Magnetic moments of CaMn2PbO6 (Amm2)

The starting structure is that of CaPbTi2O6 (Amm2), with Ti replaced by Mn.

Method
VASP relaxed the atoms and the lattice in PBE+U, with PBE PAW potentials (O, Ca_pv, Mn_pv, Pb_d), a 520 eV cutoff, Gaussian smearing of 0.05 eV, U = 3.9 eV on Mn d and 6×4×4 k-points along the computed cell's own vectors. r2SCAN was run once at that geometry, with no U, from the same starting spins. The spins are collinear and spin–orbit coupling is left out, so no moment has an orbital part. An atom's moment is the part within a sphere round it, so the atoms' moments needn't add up to the cell's. In a test, such moments on V to Ni lay typically 0.2 to 0.4 μB from measured ordered moments. In a test, a search of spin orders like the one below ended with antiparallel spins for three in four known antiferromagnets, and with parallel ones for seven in eight ferromagnets.

Computing times, on virtual CPUs of a shared Intel Xeon server
Method | k-points | Work | Runs | Total CPU time
PBE+U (VASP) | 6×4×4 | 1 cell of 10 atoms, relaxed | 8 | 88 min
r2SCAN (VASP) | 6×4×4 | 1 cell of 10 atoms, fixed geometry | 1 | 13 min
A total includes any relaxation, mostly from another method's geometry, and further runs for band edges, spin states, other properties or references, whose cells and meshes can differ.

In a metal, r2SCAN tends to overstate moments. The PBE+U formation energy is against the pure elements, each relaxed by the same method but with no U on Mn. It includes the fitted corrections of Wang et al. (2021) that the Materials Project uses: −0.687 eV for each O and −1.668 eV for each Mn. In a test on known compounds, such values lay typically 0.05 eV per atom from measured enthalpies, and over 0.18 in one case of ten. It doesn't show whether the crystal is stable against other compounds.

Results
Property | Method and value
Net spin moment of the 10-atom cell | PBE+U gives 6.02 μB, r2SCAN gives 6.00 μB
Formation energy | PBE+U gives −2.024 eV/atom
Volume | PBE+U gives 12.07 Å³ per atom

In PBE+U the state given has parallel spins, and no gap or one of under 0.1 eV. Its spins started with sizes of 5 μB on Mn. The crystal was first relaxed from a start with parallel spins, and two other patterns of signs were then tried at that geometry. The first state is the one given. The nearest other had antiparallel spins that cancel, and lay 22 meV per atom of Mn above it. An order that wasn't tried may lie lower. The relaxation kept the symmetry of the atoms and their starting spins. Any distortions of under 0.02 Å were then averaged out.

Structure
The crystal is orthorhombic, Amm2 (No. 38), with a = 3.767 Å, b = 7.529 Å, c = 8.512 Å. These and the sites are of the conventional cell, and the computed one has 10 atoms.

Element | Site | Position | Spin moment in PBE+U (μB) | Spin moment in r2SCAN (μB)
O | 4e | 1/2, 0.2091, 0.0289 | −0.06 | 0.04
O | 4d | 0, 0.2480, 0.2795 | −0.07 | 0.00
O | 2b | 1/2, 0, 0.2991 | −0.10 | −0.03
O | 2b | 1/2, 0, 0.7587 | −0.08 | 0.01
Ca | 2a | 0, 0, 0.9579 | 0.03 | 0.03
Mn | 4e | 1/2, 0.2455, 0.2384 | 3.15 | 2.86
Pb | 2a | 0, 0, 0.4827 | 0.01 | 0.01